Relaxed structures: Nb2CSe2

In Nb2CSe2, a fraction x of the Nb atoms was replaced by Ta. Every composition used one cell of 15 atoms with 6 of these sites, and the atoms and the lattice relaxed.

Nb2CSe2 (C2/m), relaxed in r2SCAN+D3(BJ):
{"group": "C2/m", "cell": {"a": 5.753, "b": 3.322, "c": 9.258, "beta": 101.97}, "sites": [["C", "2a", 0, 0, 0], ["Nb", "4i", 0.124, 0.5, 0.8719], ["Se", "4i", 0.2251, 0, 0.6754]]}

Nb2CSe2 (C2/m), relaxed in rVV10:
{"group": "C2/m", "cell": {"a": 5.824, "b": 3.363, "c": 9.358, "beta": 102.02}, "sites": [["C", "2a", 0, 0, 0], ["Nb", "4i", 0.1241, 0.5, 0.8725], ["Se", "4i", 0.2242, 0, 0.6736]]}

Nb2CSe2 (C2/m), relaxed in r2SCAN+D3(BJ)-ATM:
{"group": "C2/m", "cell": {"a": 5.761, "b": 3.326, "c": 9.367, "beta": 101.81}, "sites": [["C", "2a", 0, 0, 0], ["Nb", "4i", 0.1246, 0.5, 0.8735], ["Se", "4i", 0.2266, 0, 0.6793]]}

Nb2CSe2 (C2/m), relaxed in HSE06+D3(BJ):
{"group": "C2/m", "cell": {"a": 5.658, "b": 3.267, "c": 8.921, "beta": 102.26}, "sites": [["C", "2a", 0, 0, 0], ["Nb", "4i", 0.1226, 0.5, 0.8678], ["Se", "4i", 0.2209, 0, 0.6645]]}

TaNb5C3Se6 (Cm), relaxed in rVV10:
{"group": "Cm", "cell": {"a": 5.825, "b": 10.09, "c": 9.359, "beta": 102.0}, "sites": [["C", "2a", 0.1633, 0.5, 0.9991], ["C", "4b", 0.1679, 0.1651, 0.9991], ["Nb", "2a", 0.0413, 0, 0.1275], ["Nb", "4b", 0.0431, 0.3327, 0.1275], ["Nb", "4b", 0.291, 0.3333, 0.8731], ["Se", "2a", 0.3919, 0.5, 0.6744], ["Se", "2a", 0.4422, 0, 0.3258], ["Se", "4b", 0.391, 0.1664, 0.6744], ["Se", "4b", 0.4423, 0.3333, 0.3264], ["Ta", "2a", 0.2907, 0, 0.8722]]}

TaNb5C3Se6 (Cm), relaxed in r2SCAN+D3(BJ)-ATM:
{"group": "Cm", "cell": {"a": 5.761, "b": 9.978, "c": 9.363, "beta": 101.8}, "sites": [["C", "2a", 0.1631, 0.5, 0.999], ["C", "4b", 0.168, 0.165, 0.999], ["Nb", "2a", 0.0412, 0, 0.1265], ["Nb", "4b", 0.0424, 0.3328, 0.1265], ["Nb", "4b", 0.2916, 0.3332, 0.8742], ["Se", "2a", 0.3944, 0.5, 0.68], ["Se", "2a", 0.4398, 0, 0.3203], ["Se", "4b", 0.3933, 0.1663, 0.68], ["Se", "4b", 0.4399, 0.3333, 0.3209], ["Ta", "2a", 0.291, 0, 0.8729]]}

TaNb5C3Se6 (Cm), relaxed in HSE06+D3(BJ):
{"group": "Cm", "cell": {"a": 5.661, "b": 9.806, "c": 8.921, "beta": 102.25}, "sites": [["C", "2a", 0.1641, 0.5, 0.9994], ["C", "4b", 0.1676, 0.1654, 0.9994], ["Nb", "2a", 0.0449, 0, 0.1322], ["Nb", "4b", 0.0436, 0.3324, 0.1323], ["Nb", "4b", 0.2901, 0.3326, 0.8686], ["Se", "2a", 0.3878, 0.5, 0.665], ["Se", "2a", 0.4455, 0, 0.3352], ["Se", "4b", 0.3881, 0.1667, 0.6648], ["Se", "4b", 0.4454, 0.3334, 0.3356], ["Ta", "2a", 0.2879, 0, 0.8667]]}

TaNbCSe2 (Cm), relaxed in rVV10:
{"group": "Cm", "cell": {"a": 5.827, "b": 10.089, "c": 9.35, "beta": 102.04}, "sites": [["C", "2a", 0.1606, 0.5, 0.001], ["C", "4b", 0.1702, 0.1667, 0.0009], ["Nb", "2a", 0.0403, 0, 0.1262], ["Nb", "4b", 0.2913, 0.3343, 0.8731], ["Se", "2a", 0.3915, 0.5, 0.6739], ["Se", "2a", 0.4425, 0, 0.3245], ["Se", "4b", 0.3908, 0.1663, 0.6746], ["Se", "4b", 0.4419, 0.3331, 0.3252], ["Ta", "2a", 0.2896, 0, 0.8722], ["Ta", "4b", 0.0436, 0.3328, 0.1272]]}

TaNbCSe2 (Cm), relaxed in r2SCAN+D3(BJ)-ATM:
{"group": "Cm", "cell": {"a": 5.762, "b": 9.975, "c": 9.356, "beta": 101.84}, "sites": [["C", "2a", 0.1601, 0.5, 0.001], ["C", "4b", 0.1705, 0.1667, 0.001], ["Nb", "2a", 0.0386, 0, 0.1249], ["Nb", "4b", 0.291, 0.335, 0.8742], ["Se", "2a", 0.3941, 0.5, 0.6796], ["Se", "2a", 0.4401, 0, 0.3189], ["Se", "4b", 0.3931, 0.1663, 0.6803], ["Se", "4b", 0.4394, 0.333, 0.3195], ["Ta", "2a", 0.2916, 0, 0.873], ["Ta", "4b", 0.0437, 0.3336, 0.1264]]}

TaNbCSe2 (Cm), relaxed in HSE06+D3(BJ):
{"group": "Cm", "cell": {"a": 5.67, "b": 9.812, "c": 8.932, "beta": 102.28}, "sites": [["C", "2a", 0.1614, 0.5, 0.0007], ["C", "4b", 0.1698, 0.1668, 0.0006], ["Nb", "2a", 0.0376, 0, 0.1303], ["Nb", "4b", 0.2872, 0.3367, 0.8686], ["Se", "2a", 0.3879, 0.5, 0.6648], ["Se", "2a", 0.4444, 0, 0.3341], ["Se", "4b", 0.388, 0.167, 0.6656], ["Se", "4b", 0.4454, 0.3333, 0.3343], ["Ta", "2a", 0.2929, 0, 0.8665], ["Ta", "4b", 0.0475, 0.3353, 0.1325]]}

Ta5NbC3Se6 (Cm), relaxed in rVV10:
{"group": "Cm", "cell": {"a": 5.826, "b": 10.091, "c": 9.345, "beta": 102.04}, "sites": [["C", "2a", 0.3297, 0, 0.999], ["C", "4b", 0.3347, 0.3317, 0.999], ["Nb", "2a", 0.2089, 0.5, 0.1263], ["Se", "2a", 0.058, 0.5, 0.6751], ["Se", "2a", 0.1093, 0, 0.3249], ["Se", "4b", 0.0583, 0.1667, 0.6759], ["Se", "4b", 0.1084, 0.333, 0.3249], ["Ta", "2a", 0.4561, 0.5, 0.8734], ["Ta", "4b", 0.2092, 0.1667, 0.1272], ["Ta", "4b", 0.4585, 0.1658, 0.8734]]}

Ta5NbC3Se6 (Cm), relaxed in r2SCAN+D3(BJ)-ATM:
{"group": "Cm", "cell": {"a": 5.759, "b": 9.975, "c": 9.349, "beta": 101.82}, "sites": [["C", "2a", 0.3295, 0, 0.999], ["C", "4b", 0.3348, 0.3316, 0.999], ["Nb", "2a", 0.208, 0.5, 0.125], ["Se", "2a", 0.0606, 0.5, 0.6808], ["Se", "2a", 0.1069, 0, 0.3193], ["Se", "4b", 0.0608, 0.1667, 0.6816], ["Se", "4b", 0.1058, 0.3329, 0.3193], ["Ta", "2a", 0.4571, 0.5, 0.8745], ["Ta", "4b", 0.2088, 0.1665, 0.1263], ["Ta", "4b", 0.4588, 0.1659, 0.8745]]}

Ta5NbC3Se6 (Cm), relaxed in HSE06+D3(BJ):
{"group": "Cm", "cell": {"a": 5.671, "b": 9.823, "c": 8.927, "beta": 102.27}, "sites": [["C", "2a", 0.3363, 0, 0.0006], ["C", "4b", 0.3322, 0.332, 0.0007], ["Nb", "2a", 0.4576, 0.5, 0.8694], ["Se", "2a", 0.0551, 0.5, 0.6657], ["Se", "2a", 0.1117, 0, 0.3342], ["Se", "4b", 0.0548, 0.1666, 0.6658], ["Se", "4b", 0.1117, 0.3333, 0.3338], ["Ta", "2a", 0.2103, 0.5, 0.1317], ["Ta", "4b", 0.2107, 0.1657, 0.1316], ["Ta", "4b", 0.4552, 0.1661, 0.8674]]}

Ta2CSe2 (C2/m), relaxed in r2SCAN+D3(BJ)-ATM:
{"group": "C2/m", "cell": {"a": 5.758, "b": 3.324, "c": 9.345, "beta": 101.83}, "sites": [["C", "2a", 0, 0, 0], ["Se", "4i", 0.2273, 0, 0.6814], ["Ta", "4i", 0.1249, 0.5, 0.8745]]}
